Crystal record: BaSnRu2O6 (P4/mmm)

This crystal was built from BaSrRu2O6 (P4/mmm; itself made from SrRuO3 by substitution) by replacing Sr by Pb, then replacing Pb by Sn.

How was it computed?
The geometry is from PBE (VASP, 520 eV cutoff) under symmetry constraints. Values from the machine-learned potential SevenNet-l3i5 follow a separate relaxation.

Computing times, on virtual CPUs of a shared server
Method | k-points | One run
PBE (VASP) | 7×7×4 | 2.8 min on 2 CPUs
SevenNet-l3i5 | n/a | under 1 s on 1 CPU
One run is the wall time to compute the 10-atom cell from scratch, at fixed geometry with those k-points, plus any analysis of its bands, orbitals and charges, which differs between methods.

A machine-learned potential finds that this structure, once disturbed, distorts and gains at least 39 meV per atom. The density of states is a broadened average over interpolated bands, and can be 20% or more from the value at the Fermi level itself. PBE often misses the gap of magnetic compounds like this one. The spins were started parallel, and another order may lie lower.

Where are the atoms?
Tetragonal, P4/mmm (No. 123), with a = 4.012 Å, c = 7.960 Å
O 4i (0, 1/2, 0.265), 1a (0, 0, 0), 1b (0, 0, 1/2)
Sn 1d (1/2, 1/2, 1/2)
Ru 2g (0, 0, 0.253)
Ba 1c (1/2, 1/2, 0)

What does the calculation predict?
Formation energy (eV/atom): PBE gives −1.297, SevenNet-l3i5 gives −1.260
Spin moment per atom (μB): PBE gives 0.30
Volume per atom (Å³): PBE gives 12.81, SevenNet-l3i5 gives 12.89
Bulk modulus (GPa): SevenNet-l3i5 gives 168
Density of states at E_F (states/eV per atom): PBE gives 0.54

It has no band gap in PBE, and the states at the Fermi level are mainly Ru d and O p. With 10×10×5 k-points in place of 7×7×4, PBE gives a density of states at E_F of 0.59 states/eV per atom.

What is known of its stability?
At 0 K, SevenNet-l3i5 finds it unstable, with imaginary vibration at the zone centre (down to 57i cm⁻¹).